Relaxed structures: La2O3

A uniaxial stress strained La2O3 along [11-20]. Positive strain is tensile. The atoms and the rest of the lattice relaxed, so that the only stress is the imposed one.

La2O3 (P-3m1), -1% uniaxial strain along [11-20], relaxed in PBEsol (VASP):
{"group": "C2/m", "cell": {"a": 6.805, "b": 3.866, "c": 6.053, "beta": 90.42}, "sites": [["La", "4i", 0.1641, 0.5, 0.2455], ["O", "2a", 0, 0, 0], ["O", "4i", 0.166, 0.5, 0.6457]]}

La2O3 (P-3m1), -0.5% uniaxial strain along [11-20], relaxed in PBEsol (VASP):
{"group": "C2/m", "cell": {"a": 6.784, "b": 3.885, "c": 6.044, "beta": 90.21}, "sites": [["La", "4i", 0.1654, 0.5, 0.2454], ["O", "2a", 0, 0, 0], ["O", "4i", 0.1663, 0.5, 0.6459]]}

La2O3 (P-3m1), +0.5% uniaxial strain along [11-20], relaxed in PBEsol (VASP):
{"group": "C2/m", "cell": {"a": 6.743, "b": 3.924, "c": 6.028, "beta": 90.21}, "sites": [["La", "4i", 0.1679, 0.5, 0.7547], ["O", "2a", 0, 0, 0], ["O", "4i", 0.167, 0.5, 0.3538]]}

La2O3 (P-3m1), +1% uniaxial strain along [11-20], relaxed in PBEsol (VASP):
{"group": "C2/m", "cell": {"a": 6.724, "b": 3.944, "c": 6.021, "beta": 90.41}, "sites": [["La", "4i", 0.1692, 0.5, 0.7547], ["O", "2a", 0, 0, 0], ["O", "4i", 0.1674, 0.5, 0.3536]]}

La2O3 (P-3m1), +1% uniaxial strain along [11-20], other dimensions held, relaxed in PBEsol (VASP):
{"group": "C2/m", "cell": {"a": 6.763, "b": 3.944, "c": 6.036, "beta": 90.0}, "sites": [["La", "4i", 0.1678, 0.5, 0.7542], ["O", "2a", 0, 0, 0], ["O", "4i", 0.1671, 0.5, 0.3537]]}
